Relaxed structures: Mg2Ni3P

In Mg2Ni3P, every Mg atom was replaced by Al or Ag. Each began in the structure of Mg2Ni3P, and the atoms and the lattice relaxed within its symmetry.

Ag2Ni3P (R-3m), held on the lattice of Mg2Ni3P, relaxed in PBE (VASP):
{"group": "R-3m", "cell": {"a": 4.989, "c": 10.852}, "sites": [["Ag", "6c", 0, 0, 0.3759], ["Ni", "9d", 0, 0.5, 0.5], ["P", "3a", 0, 0, 0]]}
